MgAg2SiTe4 (I-4)

This crystal was modelled from MgAg2SiS4 (I-4; itself made from AgInTe2 by substitution) by replacing S by Te.

VASP relaxed the cell in PBEsol, with PBE PAW potentials (Mg, Si, Ag, Te), a 520 eV cutoff, Gaussian smearing of 0.02 eV. That geometry also served for the hybrid HSE06@PBE (GPAW) and MS2 (VASP). A copy was also relaxed with the machine-learned potential MACE-MPA-0.

Computing times, on virtual CPUs of a shared server
Method | k-points | One run
PBEsol (VASP) | 7×7×7 | not given
MS2 (VASP) | 7×7×7 | not given
HSE06@PBE (GPAW) | 4×4×4 | 13 min on 6 CPUs
MACE-MPA-0 | n/a | 8.7 s on 1 CPU
One run is the wall time to compute the 8-atom cell from scratch, at fixed geometry with those k-points, plus any analysis of its bands, orbitals and charges, which differs between methods.

Spin-orbit coupling is left out of the properties listed below, though the crystal holds Te.

The crystal is tetragonal, I-4 (No. 82), with a = 6.281 Å, c = 12.315 Å. Its sites are Mg 2d (1/2, 0, 1/4); Si 2b (0, 0, 1/2); Te 8g (0.231, 0.238, 0.3816); Ag 2a (0, 0, 0), 2c (0, 1/2, 1/4). Mg has 4 Te at 2.78 Å; Si has 4 Te at 2.54 Å; Ag has 4 Te at 2.73 to 2.78 Å.

At 0 K, MACE-MPA-0 finds no imaginary vibration in a supercell of 64 atoms.

Property | Method and value
Band gap (eV) | PBEsol gives 0.82, HSE06@PBE gives 1.65, MS2 gives 1.25
Formation energy (eV/atom) | PBEsol gives −0.225, MACE-MPA-0 gives −0.305
Volume per atom (Å³) | PBEsol gives 30.36, MACE-MPA-0 gives 32.34
Bulk modulus (GPa) | MACE-MPA-0 gives 37
Harmonic-mean electron mass (m_e) | PBEsol gives 0.101
Harmonic-mean hole mass (m_e) | PBEsol gives 0.24, MS2 gives 0.33

In PBEsol the gap is direct; the valence edge is mainly Te p; the conduction edge is mainly Te s, Si s and Ag s.